Crystal record: Nb6MnMg (Pm-3)

Nb6MnMg was modelled from Nb6MnAl (Pm-3) by replacing Al by Mg.

How was it computed?
Our DFT code relaxed the cell in r2SCAN, with our DFT code's soft PAW datasets, plane waves to 500 eV, Gaussian smearing of 0.1 eV. A copy was also relaxed with the hybrid HSE06 (our DFT code) and PBEsol (our DFT code).

Computing times, on virtual CPUs of a shared AMD EPYC server
Method | k-points | One run
r2SCAN (our DFT code) | 8×8×8 | 52 s on 1 CPU
PBEsol (our DFT code) | 8×8×8 | 30 s on 1 CPU
rMS-RPBEl (VASP) | 8×8×8 | not given
LAK (VASP) | 8×8×8 | not given
HSE06 (our DFT code) | 7×7×7 | 23 s on 8 CPUs
One run is the wall time to compute the 8-atom cell from scratch, at fixed geometry with those k-points, plus any analysis of its bands, orbitals and charges, which differs between methods.

The properties listed below are for a state with no moment on Mn. The formation energy's elemental references include antiferromagnetic fcc Mn. HSE06 tends to make a metal's bands too wide and its moments too large, so a GGA is often nearer to measurement. The density of states is a broadened average over interpolated bands, and can be 20% or more from the value at the Fermi level itself.

Where are the atoms?
data_Nb6MnMg
_symmetry_space_group_name_H-M 'Pm-3'
_symmetry_Int_Tables_number 200
_cell_length_a 5.158
_cell_length_b 5.158
_cell_length_c 5.158
_cell_angle_alpha 90
_cell_angle_beta 90
_cell_angle_gamma 90
loop_
_atom_site_label
_atom_site_fract_x
_atom_site_fract_y
_atom_site_fract_z
Mg1 0.5 0.5 0.5
Mn1 0 0 0
Nb1 0 0.5 0.2404

What does the calculation predict?
Property | r2SCAN | HSE06 | PBEsol
Formation energy (eV/atom) | 0.176 | 0.378 | 0.126
Volume per atom (Å³) | 17.15 | 16.90 | 16.74
Bulk modulus (GPa) | 169 | n/a | 174
Density of states at E_F (states/eV per atom) | 0.60 | 0.48 | 0.66
Shear modulus (GPa) | 50 | n/a | 60

It has no band gap in r2SCAN, and the states at the Fermi level are mainly Nb d. It has none in HSE06 either. With 10×10×10 k-points in place of 8×8×8, r2SCAN gives a density of states at E_F of 0.65 states/eV per atom. The machine-learned potential PET-OMat-S disagrees on the shear modulus, giving 34 GPa.

What is known of its stability?
At 0 K, PBEsol finds no imaginary vibration at the zone centre, though HSE06 finds it unstable against strain. In r2SCAN it is unstable against its elements.